Relaxed structures: TcO2

Films of TcO2 with (010) faces were cut to different thicknesses. Each has the bulk's composition, and bare surfaces. The in-plane lattice was held at the bulk's, and all atoms relaxed.

TcO2 (P21/c), relaxed in PBEsol (VASP):
{"group": "P2_1/c", "cell": {"a": 5.436, "b": 4.75, "c": 5.497, "beta": 118.55}, "sites": [["O", "4e", 0.1089, 0.2128, 0.3758], ["O", "4e", 0.3929, 0.6926, 0.5878], ["Tc", "4e", 0.2348, 0.5046, 0.2198]]}

TcO2 (P21/c), relaxed in revPBE (SIESTA):
{"group": "P2_1/c", "cell": {"a": 5.532, "b": 4.816, "c": 5.588, "beta": 118.08}, "sites": [["O", "4e", 0.1077, 0.2121, 0.3767], ["O", "4e", 0.394, 0.6911, 0.587], ["Tc", "4e", 0.2348, 0.5049, 0.2201]]}

The (010) surface of TcO2 (P21/c), 4.8 Å film, relaxed in PBEsol (VASP):
12
Lattice="5.4972 0.0016 0 -2.5991 4.7742 0 0 0 17.4021" pbc="T T F"
O 1.131 4.181 6.543
O -0.607 2.002 6.643
Tc 3.47 1.042 7.531
Tc -0.301 3.596 7.594
O 3.253 2.957 8.243
O 1.748 0.55 8.389
O 4.496 0.551 9.013
O 0.504 2.956 9.159
Tc 2.448 3.596 9.808
Tc 0.722 1.041 9.871
O 2.142 2.002 10.759
O -1.618 4.18 10.859

The (010) surface of TcO2 (P21/c), 4.8 Å film, relaxed in revPBE (SIESTA):
12
Lattice="5.587 0.0234 0 -2.6227 4.8692 0 0 0 17.4021" pbc="T T F"
O 1.135 4.297 6.487
O -0.617 2.051 6.615
Tc 3.539 1.078 7.512
Tc -0.295 3.672 7.57
O 3.331 3.024 8.259
O 1.8 0.555 8.391
O 4.593 0.567 9.011
O 0.538 3.012 9.143
Tc 2.499 3.683 9.833
Tc 0.745 1.067 9.89
O 2.177 2.063 10.787
O -1.658 4.286 10.915

The (010) surface of TcO2 (P21/c), 7.1 Å film, relaxed in PBEsol (VASP):
18
Lattice="5.4972 0.0016 0 -2.5991 4.7742 0 0 0 19.7811" pbc="T T F"
O 0.977 4.263 6.434
O -0.688 2.016 6.627
Tc 3.409 1.061 7.534
Tc -0.412 3.638 7.582
O 1.732 0.551 8.447
O 3.372 2.924 8.356
O 4.496 0.57 8.941
O 0.59 2.931 9.012
Tc 0.604 1.149 9.917
Tc 2.294 3.627 9.864
O 2.308 1.845 10.769
O -1.598 4.206 10.84
O 1.166 4.225 11.334
O -0.474 1.852 11.425
Tc 3.31 1.138 12.199
Tc -0.511 3.715 12.247
O 3.586 2.76 13.154
O 1.922 0.513 13.347

The (010) surface of TcO2 (P21/c), 7.1 Å film, relaxed in revPBE (SIESTA):
18
Lattice="5.587 0.0234 0 -2.6227 4.8692 0 0 0 19.7811" pbc="T T F"
O 0.964 4.382 6.365
O -0.692 2.061 6.592
Tc 3.468 1.109 7.497
Tc -0.402 3.708 7.551
O 3.452 3.002 8.345
O 1.782 0.554 8.43
O 4.588 0.59 8.913
O 0.633 2.982 8.998
Tc 0.617 1.166 9.917
Tc 2.347 3.727 9.864
O 2.331 1.91 10.783
O -1.623 4.303 10.868
O -0.488 1.891 11.436
O 1.182 4.338 11.351
Tc 3.367 1.184 12.23
Tc -0.504 3.783 12.284
O 3.656 2.832 13.189
O 2.001 0.51 13.416

The (010) surface of TcO2 (P21/c), 9.5 Å film, relaxed in PBEsol (VASP):
24
Lattice="5.4972 0.0016 0 -2.5991 4.7742 0 0 0 22.16" pbc="T T F"
O 1.003 4.248 6.437
O -0.667 2.008 6.626
Tc 3.427 1.055 7.531
Tc -0.371 3.619 7.586
O 3.406 2.919 8.37
O 1.769 0.521 8.462
O 4.533 0.553 8.915
O 0.649 2.907 9.008
Tc 0.625 1.111 9.921
Tc 2.335 3.629 9.868
O 2.265 1.865 10.775
O -1.587 4.22 10.867
O 1.161 4.221 11.294
O -0.483 1.864 11.385
Tc 3.374 1.112 12.239
Tc -0.414 3.628 12.292
O 1.785 0.552 13.245
O 3.398 2.908 13.152
O 4.518 0.522 13.698
O 0.658 2.918 13.79
Tc 0.679 1.055 14.629
Tc 2.378 3.619 14.574
O 2.082 2.009 15.534
O -1.746 4.247 15.723

The (010) surface of TcO2 (P21/c), 9.5 Å film, relaxed in revPBE (SIESTA):
24
Lattice="5.587 0.0234 0 -2.6227 4.8692 0 0 0 22.16" pbc="T T F"
O 0.991 4.368 6.352
O -0.67 2.052 6.574
Tc 3.491 1.099 7.482
Tc -0.363 3.69 7.538
O 3.485 2.995 8.34
O 1.819 0.527 8.426
O 4.628 0.573 8.873
O 0.689 2.96 8.972
Tc 0.642 1.136 9.905
Tc 2.386 3.719 9.852
O 2.298 1.921 10.769
O -1.611 4.316 10.868
O 1.183 4.328 11.292
O -0.496 1.909 11.391
Tc 3.436 1.148 12.255
Tc -0.407 3.707 12.308
O 3.482 2.972 13.188
O 1.835 0.561 13.287
O 4.612 0.539 13.734
O 0.692 2.984 13.82
Tc 2.431 3.702 14.622
Tc 0.698 1.087 14.678
O 2.124 2.063 15.586
O -1.802 4.356 15.808
